Relaxed structures: TiMo4

Films of TiMo4 were cut with (0001) or (10-11) faces. Each has the bulk's composition, and bare surfaces. Indices refer to the conventional cell of the ordered crystal (R-3m). On the cubic axes of the simpler crystal in which Ti and Mo aren't told apart, (0001) is of the type {111} and (10-11) is of the type {411}. The in-plane lattice was held at the bulk's, and all atoms relaxed.

TiMo4 (R-3m), relaxed in r2SCAN+rVV10:
{"group": "R-3m", "cell": {"a": 4.434, "c": 13.663}, "sites": [["Mo", "6c", 0, 0, 0.2042], ["Mo", "6c", 0, 0, 0.4019], ["Ti", "3a", 0, 0, 0]]}

The (0001) surface of TiMo4 (R-3m), 13.6 Å film, relaxed in r2SCAN+rVV10:
15
Lattice="4.4336 0 0 -2.2168 3.8396 0 0 0 25.5827" pbc="T T F"
Mo 0 0 6.709
Mo 0 2.56 7.374
Ti 2.217 1.28 8.156
Mo 0 0 9.168
Mo 0 2.56 9.999
Mo 2.217 1.28 11.025
Mo 0 0 11.867
Ti 0 2.56 12.791
Mo 2.217 1.28 13.715
Mo 0 0 14.557
Mo 0 2.56 15.584
Mo 2.217 1.28 16.414
Ti 0 0 17.426
Mo 0 2.56 18.209
Mo 2.217 1.28 18.874

The (10-11) surface of TiMo4 (R-3m), 11.0 Å film, relaxed in r2SCAN:
15
Lattice="4.4441 0 0 -2.222 4.7426 0 0 0 23.314" pbc="T T F"
Mo 0 1.57 6.639
Mo 2.222 3.921 7.294
Ti 2.222 1.089 7.9
Mo 0 3.102 8.658
Mo 0 0.501 9.445
Mo 2.222 2.644 10.181
Mo 2.222 0.041 10.913
Ti 0 2.087 11.657
Mo 2.222 4.132 12.401
Mo 2.222 1.529 13.133
Mo 0 3.672 13.869
Mo 0 1.071 14.656
Ti 2.222 3.084 15.414
Mo 2.222 0.252 16.02
Mo 0 2.603 16.675

The (10-11) surface of TiMo4 (R-3m), 11.0 Å film, relaxed in PBEsol:
15
Lattice="4.4132 0 0 -2.2066 4.7045 0 0 0 23.314" pbc="T T F"
Mo 0 1.565 6.687
Mo 2.207 3.86 7.32
Ti 2.207 1.076 7.927
Mo 0 3.089 8.688
Mo 0 0.505 9.464
Mo 2.207 2.622 10.192
Mo 2.207 0.032 10.916
Ti 0 2.07 11.657
Mo 2.207 4.108 12.398
Mo 2.207 1.517 13.122
Mo 0 3.635 13.85
Mo 0 1.051 14.626
Ti 2.207 3.064 15.387
Mo 2.207 0.279 15.994
Mo 0 2.574 16.627

The (10-11) surface of TiMo4 (R-3m), 11.0 Å film, relaxed in r2SCAN+rVV10:
15
Lattice="4.4336 0 0 -2.2168 4.7307 0 0 0 23.314" pbc="T T F"
Mo 0 1.572 6.645
Mo 2.217 3.904 7.299
Ti 2.217 1.087 7.907
Mo 0 3.098 8.667
Mo 0 0.502 9.449
Mo 2.217 2.638 10.184
Mo 2.217 0.04 10.913
Ti 0 2.081 11.657
Mo 2.217 4.123 12.401
Mo 2.217 1.524 13.13
Mo 0 3.66 13.865
Mo 0 1.065 14.647
Ti 2.217 3.076 15.407
Mo 2.217 0.258 16.015
Mo 0 2.591 16.669
